Computed properties of CsBiRe2O8 (P-3m1)

This crystal was modelled from CsAlMo2O8 (P-3m1) by replacing Al by In, then replacing In by Bi, then replacing Mo by Re.

We optimised the atoms and lattice with plane-wave r2SCAN in VASP, keeping the symmetry. For comparison we relaxed it with the machine-learned potential PET-MAD-S 1.6.

Computing times, on virtual CPUs of a shared server
Method | k-points | One run
r2SCAN (VASP) | 6×6×4 | not given
r2SCAN (GPAW) | 6×6×4 | 9.1 min on 8 CPUs
LAK (VASP) | 6×6×4 | not given
PET-MAD-S 1.6 | n/a | under 1 s on 1 CPU
One run is the wall time to compute the 12-atom cell from scratch, at fixed geometry with those k-points, plus any analysis of its bands, orbitals and charges, which differs between methods.

A machine-learned potential finds that this structure, once disturbed, distorts and gains at least 5 meV per atom. The density of states is a broadened average over interpolated bands, and can be 20% or more from the value at the Fermi level itself.

Trigonal, P-3m1 (No. 164), with a = 5.914 Å, c = 8.685 Å
O 2d (2/3, 1/3, 0.038), 6i (0.3392, 0.1696, 0.310)
Bi 1b (0, 0, 1/2)
Re 2d (2/3, 1/3, 0.239)
Cs 1a (0, 0, 0)

At 0 K, PET-MAD-S 1.6 finds a vibration that is very soft or unstable.

Property | Method and value
Formation energy (eV/atom) | r2SCAN gives −1.545
Volume per atom (Å³) | r2SCAN gives 21.92, PET-MAD-S 1.6 gives 22.56
Bulk modulus (GPa) | PET-MAD-S 1.6 gives 18
Density of states within 0.4 eV of E_F (states/eV per atom) | r2SCAN gives 0.48

It has no band gap in r2SCAN, and the states at the Fermi level are mainly Re d and O p. Local-orbital LDA in the program SIESTA disagrees on the volume per atom, giving 19.77 Å³.